Crystal record: C3H5Br5NNb (Pna21)

C3H5Br5NNb was built from C3H5Cl5NNb (Pna21) by replacing Cl by Br.

We optimised the atoms and lattice with plane-wave r2SCAN+D3(BJ) in our DFT code, keeping the symmetry. For comparison we relaxed it with the hybrid HSE06+D3(BJ) (our DFT code) and rVV10 (our DFT code).

Computing times, on virtual CPUs of a shared AMD EPYC server
Method | k-points | One run
r2SCAN+D3(BJ) (our DFT code) | 2×2×3 | 2.2 min on 4 CPUs
rVV10 (our DFT code) | 2×2×3 | 78 s on 4 CPUs
r2SCAN+rVV10 (our DFT code) | 2×2×3 | 46 s on 4 CPUs
TASK (GPAW) | 2×2×3 | not given
HISS (our DFT code) | 1×1×2 | 52 s on 2 CPUs
HSE06+D3(BJ) (our DFT code) | 2×2×2 | 76 s on 6 CPUs
One run is the wall time to compute the 60-atom cell from scratch, at fixed geometry with those k-points, plus any analysis of its bands, orbitals and charges, which differs between methods. Semilocal runs correct the energies, forces and stresses of HSE06+D3(BJ) (our DFT code) for a coarse k-mesh, and a single run's time leaves them out.

The formation energy's elemental references include the Br2 molecule and diamond-cubic C. HSE06+D3(BJ) (our DFT code): In tests on layered crystals, this functional made a layer's own lattice about 1% too small, and put the layers about 3% too close. The HSE06+D3(BJ) k-mesh is coarse, which can put its gap about 0.05 eV off.

Orthorhombic, Pna21 (No. 33), with a = 14.037 Å, b = 10.007 Å, c = 8.325 Å
H 4a (0.1038, 0.6343, 0.022), 4a (0.0163, 0.3216, 0.490), 4a (0.4590, 0.0095, 0.287), 4a (0.3719, 0.1238, 0.218), 4a (0.4943, 0.1599, 0.191)
C 4a (0.4177, 0.3210, 0.426), 4a (0.4450, 0.1824, 0.437), 4a (0.4422, 0.1150, 0.272)
N 4a (0.3934, 0.4298, 0.409)
Br 4a (0.1469, 0.0492, 0.567), 4a (0.1780, 0.5108, 0.369), 4a (0.0043, 0.7944, 0.345), 4a (0.2352, 0.3447, 0.770), 4a (0.1672, 0.1702, 0.145)
Nb 4a (0.1659, 0.1322, 0.848)

Property | Method and value
Band gap (eV) | r2SCAN+D3(BJ) gives 1.98, HSE06+D3(BJ) gives 2.70, rVV10 gives 1.59
Formation energy (eV/atom) | r2SCAN+D3(BJ) gives −0.577, HSE06+D3(BJ) gives −0.523, rVV10 gives −0.571
Volume per atom (Å³) | r2SCAN+D3(BJ) gives 19.49, HSE06+D3(BJ) gives 19.08, rVV10 gives 19.14
Bulk modulus (GPa) | HSE06+D3(BJ) gives 9, rVV10 gives 12

In r2SCAN+D3(BJ) the gap is nearly direct; the valence edge is mainly Br p; the conduction edge is mainly Nb d.

At 0 K, r2SCAN+D3(BJ) finds no imaginary vibration at the zone centre.